Computed properties of Ti2NbVO8F2 (Cm)

This crystal was modelled from ZrVO4F (C2/m) by replacing 50% of the V by Nb in an ordered pattern, then replacing Zr by Ti.

Method
VASP relaxed the cell in HSE06, with PBE PAW potentials (O, F, Ti_sv, V_sv, Nb_sv), a 520 eV cutoff, Gaussian smearing of 0.02 eV, 25% exact exchange screened at 0.2 1/Å, and energies, forces and stresses corrected to twice the k-points along each axis by r2SCAN's change. A copy was also relaxed with r2SCAN (VASP).

Computing times, on virtual CPUs of a shared Intel Xeon server
Method | k-points | One run
HSE06 (VASP) | 2×2×2 | 6 min on 8 CPUs
r2SCAN (VASP) | 5×5×4 | 4 min on 8 CPUs
HSE12s (VASP) | 3×3×2 | 6 min on 16 CPUs
One run is the wall time to compute the 14-atom cell from scratch, at fixed geometry with those k-points, plus any analysis of its bands, orbitals and charges, which differs between methods. Semilocal runs correct the energies, forces and stresses of HSE06 (VASP) for a coarse k-mesh, and a single run's time leaves them out.

An atom moved by 1.1 Å as the cell relaxed, so its bonds may not be those that it was built with. The cell's proportions changed by 40% as it relaxed. The HSE06 k-mesh is coarse, which can put its gap about 0.1 eV off.

Structure
The crystal is monoclinic (Cm). Its primitive cell in extended XYZ format, in Å:
14
Lattice="4.3812 -3.3521 -0.7541 4.3812 3.3521 -0.7541 -3.0309 0 7.6937" pbc="T T T"
O 0.567 0 3.084
O 5.082 0 2.988
O 2.837 0 1.334
O 2.963 0 4.835
O 5.171 -1.386 0.592
O 0.516 1.469 5.689
O 0.516 -1.469 5.689
O 5.171 1.386 0.592
F -2.028 0 6.978
F 7.841 0 -0.819
Nb 1.128 0 4.833
V 4.581 0 1.35
Ti 0.997 0 1.277
Ti 4.78 0 4.877

Properties
Property | HSE06 | r2SCAN
Band gap (eV) | 3.86 | 2.73
Formation energy (eV/atom) | −2.972 | −3.067
Volume per atom (Å³) | 15.05 | 14.79
Harmonic-mean electron mass (m_e) | n/a | 1.405

In HSE06 the gap is direct; the valence edge is mainly O p; the conduction edge is mainly Ti d and V d. mBJ in the program VASP has no result, as it failed a test of convergence.

Stability
At 0 K, the machine-learned potential PET-OMAD-S finds it unstable, with imaginary vibration at the zone centre (down to 35i cm⁻¹).